Trigonal PbGeCS from first principles

This crystal was built from PbSnCSe (R3m; itself made from InAs by substitution) by replacing Sn by Ge, then replacing Se by S.

How was it computed?
We optimised the atoms and lattice with plane-wave rev-vdW-DF2 in VASP, keeping the symmetry.

Computing times, on virtual CPUs of a shared server
Method | k-points | One run
rev-vdW-DF2 (VASP) | 13×13×13 | 3.8 min on 2 CPUs
One run is the wall time to compute the 4-atom cell from scratch, at fixed geometry with those k-points, plus any analysis of its bands, orbitals and charges, which differs between methods.

A machine-learned potential finds that this structure, once disturbed, distorts and gains at least 97 meV per atom. The density of states is a broadened average over interpolated bands, and can be 20% or more from the value at the Fermi level itself. The formation energy's elemental references include diamond-cubic C and the S8 molecule. The Fermi velocity is from interpolated bands, which at times puts it 10 to 20% too low.

What does the calculation predict?
Property | rev-vdW-DF2
Formation energy (eV/atom) | 0.402
Volume per atom (Å³) | 18.96
Density of states at E_F (states/eV per atom) | 0.50
Mean Fermi velocity (10⁵ m/s) | 5.3

It has no band gap in rev-vdW-DF2, and the states at the Fermi level are mainly S p.

What is known of its stability?
In rev-vdW-DF2 it is unstable against its elements.

Where are the atoms?
The crystal is trigonal (R3m). Its primitive cell in extended XYZ format, in Å:
4
Lattice="1.6217 2.8088 0 -1.6217 2.8088 0 0 -1.8726 8.3249" pbc="T T T"
C 0 1.873 3.907
S 0 0 1.01
Ge 0 0 3.315
Pb 0 1.873 6.337